LaCu3Ge (Cm)

LaCu3Ge was modelled from LaAu3Ge (Cm) by replacing Au by Cu.

Method
The geometry is from PBEsol (our DFT code, 420 eV cutoff) under symmetry constraints. Values from the machine-learned potential PET-OMat-S follow a separate relaxation.

Computing times, on virtual CPUs of a shared AMD EPYC server
Method | k-points | One run
PBEsol (our DFT code) | 9×9×9 | 87 s on 1 CPU
r2SCAN (VASP) | 9×9×9 | not given
PET-OMat-S | n/a | under 1 s on 1 CPU
One run is the wall time to compute the 5-atom cell from scratch, at fixed geometry with those k-points, plus any analysis of its bands, orbitals and charges, which differs between methods.

The cell's proportions changed by 33% as it relaxed. The relaxed crystal lies within 0.1 Å of the higher symmetry I4mm. In a test of crystals so near a higher symmetry, about one in twenty had stopped over 1 meV per atom short of its minimum. PBEsol: This metal's shear constants change too much with the k-mesh or smearing to give. The plasma energy is the unscreened one, from the bands' slopes on the Fermi surface, which was sampled on a fine grid of its own, and not on the k-mesh. It is not the plasmon's energy, which is shifted by transitions between bands. Among metals that have been measured, Drude fits to optical data mostly come within 10% of such values for simple and noble metals. They are up to about 40% lower for transition metals and their compounds, and lower still for strongly correlated ones. The mean over directions is a root mean square. The product ρλ of resistivity and mean free path follows from the Fermi surface alone, which was sampled on a fine grid of its own, and not on the k-mesh. It assumes one mean free path λ for all electrons, and gives neither ρ nor λ by itself. The smaller it is, the less resistivity a thin film's or wire's surfaces add. As a guide to real films it is rough: among metals that have been measured, fits to resistivity against thickness match it for some, and are larger for most, at times tenfold. The mean over directions is a harmonic one.

Properties
Property | Method and value
Formation energy (eV/atom) | PBEsol gives −0.326, PET-OMat-S gives −0.336
Volume per atom (Å³) | PBEsol gives 17.11, PET-OMat-S gives 17.81
Drude plasma energy (mean over directions), in eV | PBEsol gives 4.47
Resistivity times mean free path, ρλ (mean over directions), in 10⁻¹⁶ Ω m² | PBEsol gives 12.5

It has no band gap in PBEsol. r2SCAN in our DFT code has no result, as it relaxes the parent to another structure. The hybrid HSE06 in our DFT code has no result, as it relaxes the parent to another structure.

Stability
At 0 K, PBEsol finds an imaginary vibration in a supercell of 90 atoms, which may only come from too few k-points.

Structure
Monoclinic, Cm (No. 8), with a = 6.023 Å, b = 6.030 Å, c = 5.585 Å, β = 122.5°
Ge 2a (0.378, 0, 0.747)
La 2a (0.003, 0, 0.000)
Cu 2a (0.627, 0, 0.251), 4b (0.006, 0.248, 0.506)